Relaxed structures: Cs

Biaxial strain was applied to pure Cs in the (111) plane. Positive strain is tensile. The atoms and the rest of the lattice relaxed, so that the only stress is the imposed one.

Cs (Im-3m), -3% biaxial strain in the (111) plane, relaxed in PBEsol (GPAW):
{"group": "R-3m", "cell": {"a": 8.239, "c": 5.348}, "sites": [["Cs", "3a", 0, 0, 0]]}

Cs (Im-3m), -1.5% biaxial strain in the (111) plane, relaxed in PBEsol (GPAW):
{"group": "R-3m", "cell": {"a": 8.366, "c": 5.279}, "sites": [["Cs", "3a", 0, 0, 0]]}

Cs (Im-3m), +1.5% biaxial strain in the (111) plane, relaxed in PBEsol (GPAW):
{"group": "R-3m", "cell": {"a": 8.621, "c": 5.126}, "sites": [["Cs", "3a", 0, 0, 0]]}

Cs (Im-3m), +3% biaxial strain in the (111) plane, relaxed in PBEsol (GPAW):
{"group": "R-3m", "cell": {"a": 8.749, "c": 5.068}, "sites": [["Cs", "3a", 0, 0, 0]]}

Cs (Im-3m), +3% biaxial strain in the (111) plane, other dimensions held, relaxed in PBEsol (GPAW):
{"group": "R-3m", "cell": {"a": 8.749, "c": 5.201}, "sites": [["Cs", "3a", 0, 0, 0]]}
